Tetragonal PdCrO4 from first principles

The starting structure is a calculated one from the Alexandria database (agm002301206).

r2SCAN: meta-GGA DFT (our DFT code), gave the structure
PBEsol: plane-wave DFT (our DFT code), relaxed for itself
PET-OMat-S: machine-learned potential, relaxed for itself

Computing times, on virtual CPUs of a shared Intel Xeon server
Method | k-points | One run
r2SCAN (our DFT code) | 7×7×7 | 2.3 min on 2 CPUs
r2SCAN (VASP) | 7×7×7 | not given
PBEsol (our DFT code) | 7×7×7 | 2.1 min on 1 CPU
r2SCAN+rVV10 (our DFT code) | 7×7×7 | 2.9 min on 1 CPU
MGGAC (VASP) | 7×7×7 | not given
HSE06 (our DFT code) | 7×7×7 | 2.5 min on 12 CPUs
HSE06 (VASP) | 4×4×4 | not given
PET-OMat-S | n/a | under 1 s on 1 CPU
PBEsol+DMFT (w2dynamics) | 8×8×8 | not given
One run is the wall time to compute the 12-atom cell from scratch, at fixed geometry with those k-points, plus any analysis of its bands, orbitals and charges, which differs between methods. DMFT's k-points and times are for primitive cells, which can have fewer atoms, and one run covers its bands and all the iterations of its loop.

r2SCAN tends to overstate a metal's moments. r2SCAN often misses the gap of magnetic compounds like this one. The density of states is a broadened average over interpolated bands, and can be 20% or more from the value at the Fermi level itself. Bulk PdCrO4 was computed with parallel spins. At its relaxed geometry under PBEsol, the lower of two antiparallel starts ends within 15 meV per magnetic atom, so the true order is left open.

The crystal is tetragonal (I41md). Its primitive cell in fractional coordinates:
a, b, c = 5.384, 5.384, 5.384 Å; α, β, γ = 108.16°, 108.16°, 112.12°
O 0.0453 0.7447 0.3006
O 0.9947 0.7953 0.8006
O 0.4441 0.7447 0.6994
O 0.9947 0.1941 0.1994
O 0.5712 0.2616 0.3096
O 0.5116 0.3212 0.8096
O 0.952 0.2616 0.6904
O 0.5116 0.702 0.1904
Cr 0.7572 0.7572 0
Cr 0.0072 0.5072 0.5
Pd 0.2509 0.2509 0
Pd 0.5009 0.0009 0.5

At 0 K, PBEsol finds it unstable against strain.

Formation energy (eV/atom): r2SCAN gives −1.299, PBEsol gives −1.192
Spin moment per atom (μB): r2SCAN gives 0.33, PBEsol gives 0.32
Volume per atom (Å³): r2SCAN gives 9.99, PBEsol gives 9.89, PET-OMat-S gives 10.44
Density of states within 0.4 eV of E_F (states/eV per atom): r2SCAN gives 0.26, PBEsol gives 0.44
Highest phonon at Γ (cm⁻¹): PBEsol gives 700, PET-OMat-S gives 679

It has no band gap in r2SCAN, and the states at the Fermi level are mainly O p and Cr d. Dynamical mean-field theory (PBEsol+DMFT in w2dynamics; U = 5.7 eV and J = 0.7 eV on Cr d; U = 5.2 eV and J = 0.7 eV on Pd d; a static U of 8 eV on O p) describes the paramagnet at 600 K. Such results depend on U and J, and some true Mott insulators stay metals. The paramagnet is a bad metal with frozen moments, and no quasiparticles at the Fermi level. It has unscreened d moments of up to 1.9 μB.